Relaxed structures: FeTe2

The amount of Co in FeTe2 was varied, by putting it in place of one Fe atom in cells of 24 and 12 atoms. In each cell the atoms and the lattice relaxed.

Co substituting for Fe in FeTe2 (Pnnm), 12.5% Co, relaxed in r2SCAN (VASP):
{"group": "C2/m", "cell": {"a": 10.518, "b": 15.519, "c": 8.161, "beta": 130.1}, "sites": [["Co", "2a", 0, 0, 0], ["Fe", "2b", 0, 0.5, 0], ["Fe", "4g", 0, 0.2501, 0], ["Fe", "4h", 0, 0.1248, 0.5], ["Fe", "4h", 0, 0.375, 0.5], ["Te", "4i", 0.0688, 0.5, 0.3626], ["Te", "4i", 0.0697, 0, 0.3645], ["Te", "8j", 0.0688, 0.25, 0.3626], ["Te", "8j", 0.2059, 0.3747, 0.1373], ["Te", "8j", 0.2073, 0.1259, 0.1376]]}

Co substituting for Fe in FeTe2 (Pnnm), 12.5% Co, relaxed in PBEsol (GPAW):
{"group": "C2/m", "cell": {"a": 10.36, "b": 15.352, "c": 8.045, "beta": 130.07}, "sites": [["Co", "2a", 0, 0, 0], ["Fe", "2b", 0, 0.5, 0], ["Fe", "4g", 0, 0.2501, 0], ["Fe", "4h", 0, 0.1249, 0.5], ["Fe", "4h", 0, 0.3751, 0.5], ["Te", "4i", 0.0661, 0.5, 0.3608], ["Te", "4i", 0.0672, 0, 0.3628], ["Te", "8j", 0.0664, 0.2501, 0.3609], ["Te", "8j", 0.2052, 0.3749, 0.1391], ["Te", "8j", 0.2064, 0.126, 0.1396]]}

Co substituting for Fe in FeTe2 (Pnnm), 25% Co, relaxed in r2SCAN (VASP):
{"group": "C2/m", "cell": {"a": 10.547, "b": 7.766, "c": 8.169, "beta": 130.16}, "sites": [["Co", "2a", 0, 0, 0], ["Fe", "2b", 0, 0.5, 0], ["Fe", "4h", 0, 0.2496, 0.5], ["Te", "4i", 0.0681, 0.5, 0.3621], ["Te", "4i", 0.0694, 0, 0.364], ["Te", "8j", 0.2068, 0.2516, 0.1376]]}

Co substituting for Fe in FeTe2 (Pnnm), 25% Co, relaxed in PBEsol (GPAW):
{"group": "C2/m", "cell": {"a": 10.389, "b": 7.685, "c": 8.052, "beta": 130.12}, "sites": [["Co", "2a", 0, 0, 0], ["Fe", "2b", 0, 0.5, 0], ["Fe", "4h", 0, 0.2497, 0.5], ["Te", "4i", 0.0658, 0.5, 0.3607], ["Te", "4i", 0.067, 0, 0.3624], ["Te", "8j", 0.206, 0.2518, 0.1394]]}
